Relaxed structures: Cu2ZnGeSe4

One point defect at a time was put into Cu2ZnGeSe4: Ge vacancy; Cu-on-Ge antisite; Se interstitial. The perfect cell has 32 atoms. Its lattice was held, and the atoms relaxed.

A neutral Ge vacancy in Cu2ZnGeSe4 (I-4), 32-atom cell, relaxed in LDA:
{"group": "I-4", "cell": {"a": 7.777, "c": 21.895}, "sites": [["Cu", "4e", 0, 0, 0.2499], ["Cu", "4f", 0, 0.5, 0.506], ["Cu", "8g", 0.2431, 0.252, 0.6226], ["Ge", "2a", 0, 0, 0], ["Ge", "2c", 0, 0.5, 0.25], ["Ge", "2d", 0, 0.5, 0.75], ["Se", "8g", 0.0032, 0.2555, 0.0625], ["Se", "8g", 0.0046, 0.7544, 0.8138], ["Se", "8g", 0.0051, 0.7545, 0.3142], ["Se", "8g", 0.0117, 0.2379, 0.5564], ["Zn", "8g", 0.232, 0.7484, 0.6199]]}

A neutral Cu-on-Ge antisite in Cu2ZnGeSe4 (I-4), 32-atom cell, relaxed in LDA:
{"group": "I-4", "cell": {"a": 7.777, "c": 21.895}, "sites": [["Cu", "2b", 0, 0, 0.5], ["Cu", "4e", 0, 0, 0.2516], ["Cu", "4f", 0, 0.5, 0.5037], ["Cu", "8g", 0.2466, 0.7476, 0.8759], ["Ge", "2a", 0, 0, 0], ["Ge", "2c", 0, 0.5, 0.25], ["Ge", "2d", 0, 0.5, 0.75], ["Se", "8g", 0.0043, 0.756, 0.8124], ["Se", "8g", 0.0048, 0.2553, 0.0622], ["Se", "8g", 0.0053, 0.7531, 0.3145], ["Se", "8g", 0.0089, 0.247, 0.5602], ["Zn", "8g", 0.2403, 0.7475, 0.6221]]}

A neutral Se interstitial in Cu2ZnGeSe4 (I-4), 32-atom cell, relaxed in LDA:
33
Lattice="-5.4992 5.4992 0 5.4992 5.4992 0 0 -5.4992 -10.9474" pbc="T T T"
Ge 2.711 -2.702 -10.88
Cu 0.025 -0.041 -10.762
Se -4.183 1.202 -9.748
Se -1.455 4.384 -9.649
Se -1.46 -1.31 -9.453
Se 1.333 1.495 -9.53
Zn -0.138 -2.979 -8.329
Zn -0.126 2.973 -8.222
Cu 2.48 0.009 -8.083
Cu -2.805 0.236 -8.111
Se -3.561 3.336 -7.365
Se 0.19 -0.149 -7.091
Se 3.984 1.317 -6.797
Se 1.438 4.207 -6.828
Se -1.501 1.667 -6.744
Cu 2.711 2.767 -5.454
Ge -0.014 5.503 -5.448
Cu -3.024 3.049 -5.163
Ge 0.774 -0.743 -4.851
Se 1.414 1.472 -3.982
Se 4.064 4.055 -4.035
Se -1.339 4.169 -3.968
Se 1.287 6.877 -3.991
Cu 0.019 2.793 -2.678
Zn 2.749 5.489 -2.677
Cu -0.106 8.22 -2.661
Zn -2.64 5.702 -2.594
Se -4.141 4.134 -1.489
Se -1.387 1.47 -1.396
Se 1.297 4.161 -1.295
Se -1.253 6.925 -1.139
Cu -0.054 -0.045 -0.215
Ge -2.785 2.844 -0.002
